NbV3Au2 (P-1)

NbV3Au2 was derived from V2Au (C2/m) by replacing 25% of the V by Nb in an ordered pattern.

How was it computed?
The geometry is from r2SCAN (500 eV cutoff) under symmetry constraints. Values from PBEsol and the machine-learned potential SevenNet-l3i5 follow a separate relaxation.

Computing times, on virtual CPUs of a shared AMD EPYC server
Method | k-points | One run
r2SCAN | 7×6×5 | 1.8 min on 2 CPUs
PBEsol | 7×6×5 | 2 min on 1 CPU
r2SCAN+D3(BJ)-ATM+SOC | 7×6×5 | 86 s on 6 CPUs
SevenNet-l3i5 | n/a | under 1 s on 1 CPU
One run is the wall time to compute the 12-atom cell from scratch, at fixed geometry with those k-points, plus any analysis of its bands, orbitals and charges, which differs between methods.

The density of states is a broadened average over interpolated bands, and can be 20% or more from the value at the Fermi level itself.

Where are the atoms?
The crystal is triclinic, P-1 (No. 2), with a = 5.004 Å, b = 6.501 Å, c = 6.838 Å, α = 103.6°, β = 108.0°, γ = 109.0°. Its sites are Nb 2i (0.212, 0.863, 0.243); V 2i (0.183, 0.349, 0.213), 2i (0.253, 0.043, 0.929), 2i (0.735, 0.447, 0.052); Au 2i (0.271, 0.238, 0.600), 2i (0.718, 0.295, 0.386).

What does the calculation predict?
Property | r2SCAN | PBEsol | SevenNet-l3i5
Formation energy (eV/atom) | −0.042 | −0.044 | −0.067
Volume per atom (Å³) | 15.46 | 15.12 | 15.77
Bulk modulus (GPa) | n/a | 189 | 169
Density of states within 0.4 eV of E_F (states/eV per atom) | 0.93 | 0.98 | n/a
Shear modulus (GPa) | n/a | 59 | 38
Debye temperature from elasticity (K) | n/a | 303 | 247

It has no band gap in r2SCAN, and the states at the Fermi level are mainly V d.

What is known of its stability?
At 0 K, r2SCAN finds no imaginary vibration at the zone centre.